Sn4GePb3 (Pmm2)

Sn4GePb3 was derived from Sn4GeSi3 (Pmm2; itself made from Si by substitution) by replacing Si by Pb.

How was it computed?
We optimised the atoms and lattice with plane-wave r2SCAN in our DFT code, keeping the symmetry. For comparison we relaxed it with PBEsol (our DFT code) and the machine-learned potential PET-OMat-S.

Computing times, on virtual CPUs of a shared Intel Xeon server
Method | k-points | One run
r2SCAN (our DFT code) | 8×8×3 | 3 min on 2 CPUs
PBEsol (our DFT code) | 8×8×3 | 2.6 min on 2 CPUs
r2SCAN+SOC (our DFT code) | 8×8×3 | 3.2 min on 8 CPUs
HSE03 (our DFT code) | 8×8×3 | 3.9 min on 12 CPUs
HSE06 (VASP) | 5×5×2 | not given
PET-OMat-S | n/a | under 1 s on 1 CPU
One run is the wall time to compute the 8-atom cell from scratch, at fixed geometry with those k-points, plus any analysis of its bands, orbitals and charges, which differs between methods.

The density of states is a broadened average over interpolated bands, and can be 20% or more from the value at the Fermi level itself.

Where are the atoms?
Orthorhombic, Pmm2 (No. 25), with a = 4.648 Å, b = 4.656 Å, c = 13.323 Å
Pb 1c (1/2, 0, 0.3880), 1a (0, 0, 0.2502), 1c (1/2, 0, 0.8657)
Ge 1b (0, 1/2, 0.6271)
Sn 1a (0, 0, 0.7353), 1d (1/2, 1/2, 0.5183), 1b (0, 1/2, 0.1195), 1d (1/2, 1/2, 0.9960)

What does the calculation predict?
Property | r2SCAN | PBEsol | PET-OMat-S
Formation energy (eV/atom) | 0.122 | 0.168 | 0.151
Volume per atom (Å³) | 36.04 | 35.57 | 37.50
Bulk modulus (GPa) | n/a | 38 | 32
Density of states at E_F (states/eV per atom) | 0.18 | 0.22 | n/a
Shear modulus (GPa) | n/a | 16 | 13
Debye temperature from elasticity (K) | n/a | 154 | 144
Highest phonon at Γ (cm⁻¹) | 195 | 191 | 181

It has no band gap in r2SCAN, and the states at the Fermi level are mainly Pb p and Sn p. It has none in HSE03 either.

What is known of its stability?
At 0 K, r2SCAN finds no imaginary vibration at the zone centre, though PET-OMat-S finds a vibration that is very soft or unstable. In r2SCAN it is unstable against its elements.